Relaxed structures: Ag2In5

Films of Ag2In5 with (001) faces were cut to different thicknesses. Each has the bulk's composition, and bare surfaces. Indices refer to the conventional cell of the ordered crystal (C2/m). On the cubic axes of the simpler crystal in which Ag and In aren't told apart, (001) is of the type {210}. The in-plane lattice was held at the bulk's, and all atoms relaxed.

The (001) surface of Ag2In5 (C2/m), 7.1 Å film, relaxed in PBEsol:
7
Lattice="5.4828 -0.0024 0 -1.7209 3.991 0 0 0 19.092" pbc="T T F"
In 3.392 1.463 6.359
Ag 3.737 3.978 7.96
In 0.84 2.729 8.061
In 3.479 1.5 9.546
In 0.636 0.274 11.031
Ag 1.5 3.014 11.132
In 3.567 1.538 12.733

The (001) surface of Ag2In5 (C2/m), 14.2 Å film, relaxed in PBEsol:
14
Lattice="5.4828 -0.0024 0 -1.7209 3.991 0 0 0 26.1888" pbc="T T F"
In 3.384 1.459 6.419
In 0.809 2.715 7.889
Ag 3.652 3.941 7.941
In 3.433 1.48 9.621
In 0.833 0.359 10.583
Ag 1.55 3.035 11.747
In 4.253 1.834 12.531
In 1.562 0.674 13.658
Ag 2.545 3.464 14.442
In -0.5 2.151 15.606
In 2.382 1.027 16.568
Ag 0.443 2.557 18.248
In 3.286 3.783 18.3
In 2.432 1.049 19.77

The (001) surface of Ag2In5 (C2/m), 21.3 Å film, relaxed in PBEsol:
21
Lattice="5.4828 -0.0024 0 -1.7209 3.991 0 0 0 33.2856" pbc="T T F"
In 3.191 1.376 6.466
In 0.657 2.65 7.908
Ag 3.498 3.875 7.937
In 3.342 1.441 9.683
In 0.722 0.312 10.579
Ag 1.519 3.022 11.727
In 4.229 1.824 12.596
In 1.538 0.663 13.632
Ag 2.512 3.45 14.487
In -0.349 2.216 15.644
In 2.336 1.007 16.643
In 3.301 3.79 17.642
Ag 0.44 2.556 18.798
In 3.134 1.352 19.653
In 0.444 0.191 20.69
Ag 1.432 2.984 21.559
In 3.95 1.703 22.706
In 1.33 0.574 23.603
Ag -0.546 2.131 25.349
In 2.294 3.356 25.378
In 1.481 0.639 26.819
